NbRuMo2 (Fm-3m)

NbRuMo2 was modelled from NbWMo2 (Fm-3m; itself made from TiWMo2 by substitution) by replacing W by Ru.

Method
Quantum ESPRESSO relaxed the cell in PBEsol, with GBRV 1.5 ultrasoft PBEsol pseudopotentials, cutoffs of 50 Ry for the orbitals and 400 Ry for the density, and Gaussian smearing of 0.1 eV. A copy was also relaxed with the machine-learned potential PET-OMat-S.

Computing times, on virtual CPUs of a shared server
Method | k-points | One run
PBEsol (Quantum ESPRESSO) | 10×10×10 | 2 min on 1 CPU
r2SCAN (GPAW) | 10×10×10 | not given
PET-OMat-S | n/a | under 1 s on 1 CPU
One run is the wall time to compute the 4-atom cell from scratch, at fixed geometry with those k-points, plus any analysis of its bands, orbitals and charges, which differs between methods.

The density of states is a broadened average over interpolated bands, and can be 20% or more from the value at the Fermi level itself. The Fermi velocity is from interpolated bands, which at times puts it 10 to 20% too low.

Structure
The crystal is cubic, Fm-3m (No. 225), with a = 6.255 Å. Its sites are Nb 4b (0, 0, 1/2); Mo 8c (1/4, 1/4, 1/4); Ru 4a (0, 0, 0).

Stability
At 0 K, PBEsol finds no imaginary vibration at the zone centre. In PBEsol it is unstable against its elements.

Properties
Property | PBEsol | PET-OMat-S
Formation energy (eV/atom) | 0.085 | 0.101
Volume per atom (Å³) | 15.29 | 15.91
Bulk modulus (GPa) | n/a | 223
Density of states at E_F (states/eV per atom) | 1.18 | n/a
Shear modulus (GPa) | n/a | 82
Debye temperature from elasticity (K) | n/a | 379
Highest phonon at Γ (cm⁻¹) | 211 | 206
Mean Fermi velocity (10⁵ m/s) | 3.2 | n/a

It has no band gap in PBEsol, and the states at the Fermi level are mainly Mo d and Ru d. With 14×14×14 k-points in place of 10×10×10, PBEsol gives a mean Fermi velocity of 3.6 × 10⁵ m/s.